Relaxed structures: RuCoSi4

In RuCoSi4 at 16 GPa, every Ru atom was replaced by Ni, Pd, Ir or Pt. Each began in the structure of RuCoSi4, and the atoms and the lattice relaxed at 16 GPa within its symmetry.

RuCoSi4 (R-3m), at 16 GPa, relaxed in LAK (VASP):
{"group": "R-3m", "cell": {"a": 3.695, "c": 39.245}, "sites": [["Co", "6c", 0, 0, 0.3715], ["Ru", "6c", 0, 0, 0.1215], ["Si", "6c", 0, 0, 0.0582], ["Si", "6c", 0, 0, 0.1833], ["Si", "6c", 0, 0, 0.314], ["Si", "6c", 0, 0, 0.4276]]}

NiCoSi4 (R-3m), at 16 GPa, relaxed in PBEsol (VASP):
{"group": "R-3m", "cell": {"a": 3.679, "c": 36.144}, "sites": [["Co", "6c", 0, 0, 0.3754], ["Ni", "6c", 0, 0, 0.1254], ["Si", "6c", 0, 0, 0.0611], ["Si", "6c", 0, 0, 0.1879], ["Si", "6c", 0, 0, 0.313], ["Si", "6c", 0, 0, 0.4361]]}

NiCoSi4 (R-3m), at 16 GPa, relaxed in LAK (VASP):
{"group": "R-3m", "cell": {"a": 3.695, "c": 36.351}, "sites": [["Co", "6c", 0, 0, 0.3754], ["Ni", "6c", 0, 0, 0.1254], ["Si", "6c", 0, 0, 0.0611], ["Si", "6c", 0, 0, 0.1879], ["Si", "6c", 0, 0, 0.3131], ["Si", "6c", 0, 0, 0.4361]]}

NiCoSi4 (R-3m), at 16 GPa, relaxed in PBE (SIESTA):
{"group": "R-3m", "cell": {"a": 3.716, "c": 36.524}, "sites": [["Co", "6c", 0, 0, 0.3754], ["Ni", "6c", 0, 0, 0.1253], ["Si", "6c", 0, 0, 0.061], ["Si", "6c", 0, 0, 0.1879], ["Si", "6c", 0, 0, 0.3131], ["Si", "6c", 0, 0, 0.4361]]}

PdCoSi4 (R-3m), at 16 GPa, relaxed in PBEsol (VASP):
{"group": "R-3m", "cell": {"a": 3.757, "c": 38.114}, "sites": [["Co", "6c", 0, 0, 0.3726], ["Pd", "6c", 0, 0, 0.1225], ["Si", "6c", 0, 0, 0.0566], ["Si", "6c", 0, 0, 0.1861], ["Si", "6c", 0, 0, 0.3137], ["Si", "6c", 0, 0, 0.4295]]}

PdCoSi4 (R-3m), at 16 GPa, relaxed in LAK (VASP) (doubtful: it relaxed to a cell whose proportions differ from the given one's by over 8%):
{"group": "R-3m", "cell": {"a": 3.68, "c": 40.698}, "sites": [["Co", "6c", 0, 0, 0.3717], ["Pd", "6c", 0, 0, 0.1205], ["Si", "6c", 0, 0, 0.0566], ["Si", "6c", 0, 0, 0.181], ["Si", "6c", 0, 0, 0.316], ["Si", "6c", 0, 0, 0.4249]]}

PdCoSi4 (R-3m), at 16 GPa, relaxed in PBE (SIESTA):
{"group": "R-3m", "cell": {"a": 3.781, "c": 38.78}, "sites": [["Co", "6c", 0, 0, 0.3725], ["Pd", "6c", 0, 0, 0.1223], ["Si", "6c", 0, 0, 0.0566], ["Si", "6c", 0, 0, 0.1856], ["Si", "6c", 0, 0, 0.3139], ["Si", "6c", 0, 0, 0.4291]]}

IrCoSi4 (R-3m), at 16 GPa, relaxed in PBEsol (VASP):
{"group": "R-3m", "cell": {"a": 3.75, "c": 38.153}, "sites": [["Co", "6c", 0, 0, 0.3717], ["Ir", "6c", 0, 0, 0.1218], ["Si", "6c", 0, 0, 0.0573], ["Si", "6c", 0, 0, 0.1854], ["Si", "6c", 0, 0, 0.313], ["Si", "6c", 0, 0, 0.4292]]}

IrCoSi4 (R-3m), at 16 GPa, relaxed in LAK (VASP):
{"group": "R-3m", "cell": {"a": 3.766, "c": 38.176}, "sites": [["Co", "6c", 0, 0, 0.372], ["Ir", "6c", 0, 0, 0.1222], ["Si", "6c", 0, 0, 0.0578], ["Si", "6c", 0, 0, 0.1855], ["Si", "6c", 0, 0, 0.3129], ["Si", "6c", 0, 0, 0.4297]]}

IrCoSi4 (R-3m), at 16 GPa, relaxed in PBE (SIESTA):
{"group": "R-3m", "cell": {"a": 3.783, "c": 38.598}, "sites": [["Co", "6c", 0, 0, 0.3717], ["Ir", "6c", 0, 0, 0.1217], ["Si", "6c", 0, 0, 0.0574], ["Si", "6c", 0, 0, 0.1853], ["Si", "6c", 0, 0, 0.3131], ["Si", "6c", 0, 0, 0.4292]]}

PtCoSi4 (R-3m), at 16 GPa, relaxed in PBEsol (VASP):
{"group": "R-3m", "cell": {"a": 3.785, "c": 38.062}, "sites": [["Co", "6c", 0, 0, 0.3723], ["Pt", "6c", 0, 0, 0.1224], ["Si", "6c", 0, 0, 0.056], ["Si", "6c", 0, 0, 0.1866], ["Si", "6c", 0, 0, 0.3133], ["Si", "6c", 0, 0, 0.4292]]}

PtCoSi4 (R-3m), at 16 GPa, relaxed in LAK (VASP):
{"group": "R-3m", "cell": {"a": 3.801, "c": 38.116}, "sites": [["Co", "6c", 0, 0, 0.3725], ["Pt", "6c", 0, 0, 0.1227], ["Si", "6c", 0, 0, 0.0563], ["Si", "6c", 0, 0, 0.1867], ["Si", "6c", 0, 0, 0.3132], ["Si", "6c", 0, 0, 0.4296]]}

PtCoSi4 (R-3m), at 16 GPa, relaxed in PBE (SIESTA):
{"group": "R-3m", "cell": {"a": 3.814, "c": 38.637}, "sites": [["Co", "6c", 0, 0, 0.3723], ["Pt", "6c", 0, 0, 0.1224], ["Si", "6c", 0, 0, 0.056], ["Si", "6c", 0, 0, 0.1863], ["Si", "6c", 0, 0, 0.3135], ["Si", "6c", 0, 0, 0.429]]}
